Relaxed structures: Ti5Cr3N8

The amount of C in Ti5Cr3N8 was varied, by putting it in place of one N atom (site 7 of 8) in cells of 32 and 16 atoms. In each cell the atoms and the lattice relaxed.

Ti5Cr3N8 (P4mm), spin-polarized, relaxed in r2SCAN:
{"group": "P4mm", "cell": {"a": 2.98, "c": 16.753}, "sites": [["Cr", "1a", 0, 0, 0.9985], ["Cr", "1b", 0.5, 0.5, 0.1241], ["Cr", "1b", 0.5, 0.5, 0.6272], ["N", "1a", 0, 0, 0.1219], ["N", "1a", 0, 0, 0.3744], ["N", "1a", 0, 0, 0.6254], ["N", "1a", 0, 0, 0.8755], ["N", "1b", 0.5, 0.5, 0.002], ["N", "1b", 0.5, 0.5, 0.2478], ["N", "1b", 0.5, 0.5, 0.5025], ["N", "1b", 0.5, 0.5, 0.7502], ["Ti", "1a", 0, 0, 0.2477], ["Ti", "1a", 0, 0, 0.5011], ["Ti", "1a", 0, 0, 0.7478], ["Ti", "1b", 0.5, 0.5, 0.3747], ["Ti", "1b", 0.5, 0.5, 0.879]]}

C substituting for N (site 7 of 8) in Ti5Cr3N8 (P4mm), 6.25% C, spin-polarized, relaxed in PBEsol:
32
Lattice="-2.9438 2.9438 0 -2.9438 -2.9438 0 2.9438 0 16.6008" pbc="T T T"
N -1.472 -1.472 0.054
Cr 0 0 0.101
N -1.472 1.472 0.054
Cr -1.472 -1.472 2.048
N -2.944 0 1.974
C 0 0 2.016
Cr -1.472 1.472 2.048
N -1.472 -1.472 4.102
Ti -2.944 0 4.06
Ti 0 0 4.07
N -1.472 1.472 4.102
Ti -1.472 -1.472 6.209
N -2.944 0 6.205
N 0 0 6.217
Ti -1.472 1.472 6.209
N -1.472 -1.472 8.334
Ti -2.944 0 8.346
N -1.472 1.472 8.334
Ti 0 0 8.378
Cr -1.472 -1.472 10.402
N -2.944 0 10.372
N 0 0 10.395
Cr -1.472 1.472 10.402
Ti -2.944 0 12.383
Ti 0 0 12.411
N -1.472 -1.472 12.452
N -1.472 1.472 12.452
N 0 0 14.53
Ti -1.472 -1.472 14.627
N -2.944 0 14.55
Ti -1.472 1.472 14.627
Cr 0 0 16.545

C substituting for N (site 7 of 8) in Ti5Cr3N8 (P4mm), 6.25% C, spin-polarized, relaxed in r2SCAN (doubtful):
32
Lattice="-2.9799 2.9799 0 -2.9799 -2.9799 0 2.9799 0 16.7998" pbc="T T T"
N -1.49 -1.49 0.018
Cr 0 0 0.003
N -1.49 1.49 0.018
C 0 0 2.035
Cr -1.49 -1.49 2.103
N -2.98 0 2.051
Cr -1.49 1.49 2.103
Ti 0 0 4.104
N -1.49 -1.49 4.169
Ti -2.98 0 4.163
N -1.49 1.49 4.169
Ti -1.49 -1.49 6.298
N -2.98 0 6.283
N 0 0 6.302
Ti -1.49 1.49 6.298
N -1.49 -1.49 8.442
Ti -2.98 0 8.398
Ti 0 0 8.444
N -1.49 1.49 8.442
Cr -1.49 -1.49 10.534
N -2.98 0 10.5
N 0 0 10.513
Cr -1.49 1.49 10.534
N -1.49 -1.49 12.599
Ti -2.98 0 12.561
Ti 0 0 12.557
N -1.49 1.49 12.599
N -2.98 0 14.686
N 0 0 14.713
Ti -1.49 -1.49 14.784
Ti -1.49 1.49 14.784
Cr 0 0 16.795

C substituting for N (site 7 of 8) in Ti5Cr3N8 (P4mm), 12.5% C, spin-polarized, relaxed in PBEsol:
16
Lattice="2.9413 0 0 0 2.9413 0 0 0 16.5729" pbc="T T T"
Cr 0 0 0.039
N 1.471 1.471 0.052
C 0 0 1.989
Cr 1.471 1.471 2.017
Ti 0 0 4.058
N 1.471 1.471 4.094
N 0 0 6.204
Ti 1.471 1.471 6.195
N 1.471 1.471 8.318
Ti 0 0 8.354
N 0 0 10.368
Cr 1.471 1.471 10.383
Ti 0 0 12.381
N 1.471 1.471 12.434
N 0 0 14.52
Ti 1.471 1.471 14.603

C substituting for N (site 7 of 8) in Ti5Cr3N8 (P4mm), 12.5% C, spin-polarized, relaxed in r2SCAN (doubtful):
16
Lattice="2.9783 0 0 0 2.9783 0 0 0 16.832" pbc="T T T"
Cr 0 0 0.02
N 1.489 1.489 0.005
C 0 0 2.039
Cr 1.489 1.489 2.115
Ti 0 0 4.139
N 1.489 1.489 4.185
N 0 0 6.311
Ti 1.489 1.489 6.311
Ti 0 0 8.445
N 1.489 1.489 8.454
N 0 0 10.523
Cr 1.489 1.489 10.549
Ti 0 0 12.578
N 1.489 1.489 12.615
N 0 0 14.717
Ti 1.489 1.489 14.818
